Tetragonal Ti3VCN3 from first principles

Ti3VCN3 was built from Ti3HfCN3 (P4mm; itself made from TiN by substitution) by replacing Hf by V.

We optimised the atoms and lattice with plane-wave r2SCAN in our DFT code, keeping the symmetry. For comparison we relaxed it with PBEsol (our DFT code) and the machine-learned potential SevenNet-l3i5.

Computing times, on virtual CPUs of a shared Intel Xeon (Granite Rapids) server
Method | k-points | One run
r2SCAN (our DFT code) | 12×12×4 | 99 s on 1 CPU
r2SCAN (VASP) | 12×12×4 | not given
PBEsol (our DFT code) | 12×12×4 | 52 s on 1 CPU
r2SCAN+SOC (our DFT code) | 12×12×4 | 7.5 min on 1 CPU
SevenNet-l3i5 | n/a | under 1 s on 1 CPU
One run is the wall time to compute the 8-atom cell from scratch, at fixed geometry with those k-points, plus any analysis of its bands, orbitals and charges, which differs between methods.

The density of states is a broadened average over interpolated bands, and can be 20% or more from the value at the Fermi level itself. The formation energy's elemental references include diamond-cubic C.

The crystal is tetragonal (P4mm). Its primitive cell in POSCAR format:
Ti3VCN3
1.0
2.9877 0 0
0 2.9877 0
0 0 8.4354
C N Ti V
1 3 3 1
Direct
0 0 0.7529
0.5 0.5 0.4976
0 0 0.2491
0.5 0.5 0.0011
0.5 0.5 0.7565
0 0 0.505
0.5 0.5 0.2427
0 0 0.9951

Formation energy (eV/atom): r2SCAN gives −1.551, PBEsol gives −1.511, SevenNet-l3i5 gives −1.379
Volume per atom (Å³): r2SCAN gives 9.41, PBEsol gives 9.21, SevenNet-l3i5 gives 9.58
Bulk modulus (GPa): PBEsol gives 299, SevenNet-l3i5 gives 281
Density of states at E_F (states/eV per atom): r2SCAN gives 0.48, PBEsol gives 0.47
Shear modulus (GPa): PBEsol gives 199, SevenNet-l3i5 gives 144
Debye temperature from elasticity (K): PBEsol gives 937, SevenNet-l3i5 gives 807
Highest phonon at Γ (cm⁻¹): PBEsol gives 657, SevenNet-l3i5 gives 671

It has no band gap in r2SCAN, and the states at the Fermi level are mainly Ti d and V d.

At 0 K, SevenNet-l3i5 finds no imaginary vibration in a supercell of 32 atoms.